Relaxed structures: BaNi2As2

A uniaxial stress strained BaNi2As2 along [001]. Positive strain is tensile. Indices refer to the conventional cell of the ordered crystal (I4/mmm). The atoms and the rest of the lattice relaxed, so that the only stress is the imposed one.

BaNi2As2 (I4/mmm), -1.5% uniaxial strain along [001], relaxed in PBEsol:
{"group": "I4/mmm", "cell": {"a": 4.073, "c": 11.577}, "sites": [["As", "4e", 0, 0, 0.3477], ["Ba", "2a", 0, 0, 0], ["Ni", "4d", 0, 0.5, 0.25]]}

BaNi2As2 (I4/mmm), +1.5% uniaxial strain along [001], relaxed in PBEsol (doubtful):
{"group": "I4/mmm", "cell": {"a": 4.026, "c": 11.93}, "sites": [["As", "4e", 0, 0, 0.348], ["Ba", "2a", 0, 0, 0], ["Ni", "4d", 0, 0.5, 0.25]]}

BaNi2As2 (I4/mmm), +3% uniaxial strain along [001], relaxed in PBEsol (doubtful):
{"group": "I4/mmm", "cell": {"a": 4.0, "c": 12.106}, "sites": [["As", "4e", 0, 0, 0.3484], ["Ba", "2a", 0, 0, 0], ["Ni", "4d", 0, 0.5, 0.25]]}

BaNi2As2 (I4/mmm), +3% uniaxial strain along [001], other dimensions held, relaxed in PBEsol:
{"group": "I4/mmm", "cell": {"a": 4.05, "c": 12.106}, "sites": [["As", "4e", 0, 0, 0.3463], ["Ba", "2a", 0, 0, 0], ["Ni", "4d", 0, 0.5, 0.25]]}
